Relaxed structures: MgSn2

Films of MgSn2 were cut with (001) or (100) faces. Each has the bulk's composition, and bare surfaces. Indices refer to the conventional cell of the ordered crystal (C2/m). The in-plane lattice was held at the bulk's, and all atoms relaxed.

MgSn2 (C2/m), relaxed in r2SCAN (VASP):
{"group": "C2/m", "cell": {"a": 10.467, "b": 3.289, "c": 9.731, "beta": 115.48}, "sites": [["Mg", "4i", 0.1763, 0, 0.0957], ["Sn", "4i", 0.0143, 0.5, 0.8022], ["Sn", "4i", 0.1704, 0, 0.5875]]}

The (001) surface of MgSn2 (C2/m), 8.6 Å film, relaxed in r2SCAN (VASP):
6
Lattice="3.2886 0 0 -1.6443 5.233 0 0 0 20.1142" pbc="T T F"
Sn 0 0.555 6.702
Sn 1.644 2.992 8.157
Mg 1.644 0.212 9.36
Mg 0 2.657 10.754
Sn 1.644 5.11 11.957
Sn 1.644 2.314 13.412

The (001) surface of MgSn2 (C2/m), 8.6 Å film, relaxed in PBEsol (VASP):
6
Lattice="3.2753 0 0 -1.6376 5.2496 0 0 0 20.1142" pbc="T T F"
Sn 0 0.567 6.729
Sn 1.638 3.004 8.138
Mg 1.638 0.214 9.376
Mg 0 2.665 10.738
Sn 1.638 5.124 11.976
Sn 1.638 2.311 13.385

The (100) surface of MgSn2 (C2/m), 9.5 Å film, relaxed in r2SCAN (VASP):
12
Lattice="9.729 0 0 0 3.2886 0 0 0 22.2717" pbc="T T F"
Sn 0.936 1.644 6.668
Sn 3.527 0 7.424
Mg 9.022 0 8.687
Mg 1.822 1.644 9.571
Sn 6.714 1.644 9.767
Sn 4.203 0 10.548
Sn 0.415 0 11.724
Sn 7.633 1.644 12.504
Mg 2.797 1.644 12.701
Mg 5.326 0 13.585
Sn 1.091 0 14.847
Sn 3.682 1.644 15.604

The (100) surface of MgSn2 (C2/m), 9.5 Å film, relaxed in PBEsol (VASP):
12
Lattice="9.4814 0 0 0 3.2753 0 0 0 22.2717" pbc="T T F"
Sn 1.239 1.638 6.64
Sn 3.813 0 7.646
Mg 8.918 0 8.508
Mg 1.917 1.638 9.561
Sn 6.63 1.638 9.719
Sn 4.201 0 10.732
Sn 0.3 0 11.539
Sn 7.352 1.638 12.553
Mg 2.583 1.638 12.711
Mg 5.064 0 13.764
Sn 0.687 0 14.626
Sn 3.262 1.638 15.632
